Relaxed structures: Ta2AlC

Biaxial strain was applied to Ta2AlC in the (10-10) plane. Positive strain is tensile. The atoms and the rest of the lattice relaxed, so that the only stress is the imposed one.

Ta2AlC (P63/mmc), relaxed in SCAN+rVV10 (VASP):
{"group": "P6_3/mmc", "cell": {"a": 3.059, "c": 13.843}, "sites": [["Al", "2c", "1/3", "2/3", 0.25], ["C", "2a", 0, 0, 0], ["Ta", "4f", "1/3", "2/3", 0.5905]]}

Ta2AlC (P63/mmc), -2.4% biaxial strain in the (10-10) plane, relaxed in r2SCAN (our DFT code):
{"group": "Cmcm", "cell": {"a": 3.001, "b": 5.424, "c": 13.594}, "sites": [["Al", "4c", 0, 0.343, 0.75], ["C", "4a", 0, 0, 0], ["Ta", "8f", 0, 0.3305, 0.0915]]}

Ta2AlC (P63/mmc), -2.4% biaxial strain in the (10-10) plane, relaxed in PBEsol (our DFT code):
{"group": "Cmcm", "cell": {"a": 2.993, "b": 5.411, "c": 13.524}, "sites": [["Al", "4c", 0, 0.3432, 0.75], ["C", "4a", 0, 0, 0], ["Ta", "8f", 0, 0.3304, 0.0911]]}

Ta2AlC (P63/mmc), -2.4% biaxial strain in the (10-10) plane, relaxed in r2SCAN+SOC (our DFT code):
{"group": "Cmcm", "cell": {"a": 2.998, "b": 5.421, "c": 13.598}, "sites": [["Al", "4c", 0, 0.343, 0.75], ["C", "4a", 0, 0, 0], ["Ta", "8f", 0, 0.3305, 0.0915]]}

Ta2AlC (P63/mmc), -2.4% biaxial strain in the (10-10) plane, relaxed in SCAN+rVV10 (VASP):
{"group": "Cmcm", "cell": {"a": 2.986, "b": 5.4, "c": 13.511}, "sites": [["Al", "4c", 0, 0.343, 0.75], ["C", "4a", 0, 0, 0], ["Ta", "8f", 0, 0.3306, 0.0916]]}

Ta2AlC (P63/mmc), -2.4% biaxial strain in the (10-10) plane, relaxed in HSE06 (our DFT code):
{"group": "Cmcm", "cell": {"a": 3.003, "b": 5.423, "c": 13.552}, "sites": [["Al", "4c", 0, 0.3421, 0.75], ["C", "4a", 0, 0, 0], ["Ta", "8f", 0, 0.331, 0.0907]]}

Ta2AlC (P63/mmc), -1.2% biaxial strain in the (10-10) plane, relaxed in r2SCAN (our DFT code):
{"group": "Cmcm", "cell": {"a": 3.038, "b": 5.374, "c": 13.762}, "sites": [["Al", "4c", 0, 0.3381, 0.75], ["C", "4a", 0, 0, 0], ["Ta", "8f", 0, 0.3319, 0.091]]}

Ta2AlC (P63/mmc), -1.2% biaxial strain in the (10-10) plane, relaxed in PBEsol (our DFT code):
{"group": "Cmcm", "cell": {"a": 3.03, "b": 5.36, "c": 13.69}, "sites": [["Al", "4c", 0, 0.3381, 0.75], ["C", "4a", 0, 0, 0], ["Ta", "8f", 0, 0.3318, 0.0905]]}

Ta2AlC (P63/mmc), -1.2% biaxial strain in the (10-10) plane, relaxed in r2SCAN+SOC (our DFT code):
{"group": "Cmcm", "cell": {"a": 3.035, "b": 5.37, "c": 13.765}, "sites": [["Al", "4c", 0, 0.3381, 0.75], ["C", "4a", 0, 0, 0], ["Ta", "8f", 0, 0.3319, 0.091]]}

Ta2AlC (P63/mmc), -1.2% biaxial strain in the (10-10) plane, relaxed in SCAN+rVV10 (VASP):
{"group": "Cmcm", "cell": {"a": 3.023, "b": 5.35, "c": 13.677}, "sites": [["Al", "4c", 0, 0.3382, 0.75], ["C", "4a", 0, 0, 0], ["Ta", "8f", 0, 0.3318, 0.091]]}

Ta2AlC (P63/mmc), -1.2% biaxial strain in the (10-10) plane, relaxed in HSE06 (our DFT code):
{"group": "Cmcm", "cell": {"a": 3.04, "b": 5.376, "c": 13.719}, "sites": [["Al", "4c", 0, 0.3377, 0.75], ["C", "4a", 0, 0, 0], ["Ta", "8f", 0, 0.3321, 0.0901]]}

Ta2AlC (P63/mmc), +1.2% biaxial strain in the (10-10) plane, relaxed in r2SCAN (our DFT code):
{"group": "Cmcm", "cell": {"a": 3.112, "b": 5.276, "c": 14.096}, "sites": [["Al", "4c", 0, 0.3286, 0.75], ["C", "4a", 0, 0, 0], ["Ta", "8f", 0, 0.3349, 0.09]]}

Ta2AlC (P63/mmc), +1.2% biaxial strain in the (10-10) plane, relaxed in PBEsol (our DFT code):
{"group": "Cmcm", "cell": {"a": 3.104, "b": 5.268, "c": 14.023}, "sites": [["Al", "4c", 0, 0.3289, 0.75], ["C", "4a", 0, 0, 0], ["Ta", "8f", 0, 0.3349, 0.0894]]}

Ta2AlC (P63/mmc), +1.2% biaxial strain in the (10-10) plane, relaxed in r2SCAN+SOC (our DFT code):
{"group": "Cmcm", "cell": {"a": 3.109, "b": 5.275, "c": 14.099}, "sites": [["Al", "4c", 0, 0.3288, 0.75], ["C", "4a", 0, 0, 0], ["Ta", "8f", 0, 0.3348, 0.0899]]}

Ta2AlC (P63/mmc), +1.2% biaxial strain in the (10-10) plane, relaxed in SCAN+rVV10 (VASP):
{"group": "Cmcm", "cell": {"a": 3.096, "b": 5.249, "c": 14.01}, "sites": [["Al", "4c", 0, 0.3285, 0.75], ["C", "4a", 0, 0, 0], ["Ta", "8f", 0, 0.3351, 0.09]]}

Ta2AlC (P63/mmc), +1.2% biaxial strain in the (10-10) plane, relaxed in HSE06 (our DFT code):
{"group": "Cmcm", "cell": {"a": 3.113, "b": 5.279, "c": 14.052}, "sites": [["Al", "4c", 0, 0.329, 0.75], ["C", "4a", 0, 0, 0], ["Ta", "8f", 0, 0.3348, 0.0891]]}

Ta2AlC (P63/mmc), +2.4% biaxial strain in the (10-10) plane, relaxed in r2SCAN (our DFT code):
{"group": "Cmcm", "cell": {"a": 3.149, "b": 5.238, "c": 14.263}, "sites": [["Al", "4c", 0, 0.3248, 0.75], ["C", "4a", 0, 0, 0], ["Ta", "8f", 0, 0.3361, 0.0893]]}

Ta2AlC (P63/mmc), +2.4% biaxial strain in the (10-10) plane, relaxed in PBEsol (our DFT code):
{"group": "Cmcm", "cell": {"a": 3.141, "b": 5.222, "c": 14.189}, "sites": [["Al", "4c", 0, 0.3247, 0.75], ["C", "4a", 0, 0, 0], ["Ta", "8f", 0, 0.3365, 0.0888]]}

Ta2AlC (P63/mmc), +2.4% biaxial strain in the (10-10) plane, relaxed in r2SCAN+SOC (our DFT code):
{"group": "Cmcm", "cell": {"a": 3.146, "b": 5.236, "c": 14.267}, "sites": [["Al", "4c", 0, 0.3251, 0.75], ["C", "4a", 0, 0, 0], ["Ta", "8f", 0, 0.3359, 0.0893]]}

Ta2AlC (P63/mmc), +2.4% biaxial strain in the (10-10) plane, relaxed in SCAN+rVV10 (VASP):
{"group": "Cmcm", "cell": {"a": 3.133, "b": 5.207, "c": 14.176}, "sites": [["Al", "4c", 0, 0.3245, 0.75], ["C", "4a", 0, 0, 0], ["Ta", "8f", 0, 0.3364, 0.0894]]}

Ta2AlC (P63/mmc), +2.4% biaxial strain in the (10-10) plane, relaxed in HSE06 (our DFT code):
{"group": "Cmcm", "cell": {"a": 3.15, "b": 5.24, "c": 14.219}, "sites": [["Al", "4c", 0, 0.3255, 0.75], ["C", "4a", 0, 0, 0], ["Ta", "8f", 0, 0.336, 0.0885]]}

Ta2AlC (P63/mmc), +2.4% biaxial strain in the (10-10) plane, other dimensions held, relaxed in r2SCAN (our DFT code):
{"group": "Cmcm", "cell": {"a": 3.149, "b": 5.326, "c": 14.263}, "sites": [["Al", "4c", 0, 0.3287, 0.75], ["C", "4a", 0, 0, 0], ["Ta", "8f", 0, 0.3349, 0.0888]]}

Ta2AlC (P63/mmc), +2.4% biaxial strain in the (10-10) plane, other dimensions held, relaxed in PBEsol (our DFT code):
{"group": "Cmcm", "cell": {"a": 3.141, "b": 5.312, "c": 14.189}, "sites": [["Al", "4c", 0, 0.3287, 0.75], ["C", "4a", 0, 0, 0], ["Ta", "8f", 0, 0.3349, 0.0882]]}

Ta2AlC (P63/mmc), +2.4% biaxial strain in the (10-10) plane, other dimensions held, relaxed in r2SCAN+SOC (our DFT code):
{"group": "Cmcm", "cell": {"a": 3.146, "b": 5.321, "c": 14.267}, "sites": [["Al", "4c", 0, 0.3288, 0.75], ["C", "4a", 0, 0, 0], ["Ta", "8f", 0, 0.3348, 0.0888]]}

Ta2AlC (P63/mmc), +2.4% biaxial strain in the (10-10) plane, other dimensions held, relaxed in SCAN+rVV10 (VASP):
{"group": "Cmcm", "cell": {"a": 3.133, "b": 5.299, "c": 14.176}, "sites": [["Al", "4c", 0, 0.3286, 0.75], ["C", "4a", 0, 0, 0], ["Ta", "8f", 0, 0.335, 0.0888]]}

Ta2AlC (P63/mmc), +2.4% biaxial strain in the (10-10) plane, other dimensions held, relaxed in HSE06 (our DFT code):
{"group": "Cmcm", "cell": {"a": 3.15, "b": 5.329, "c": 14.219}, "sites": [["Al", "4c", 0, 0.3292, 0.75], ["C", "4a", 0, 0, 0], ["Ta", "8f", 0, 0.3348, 0.0881]]}
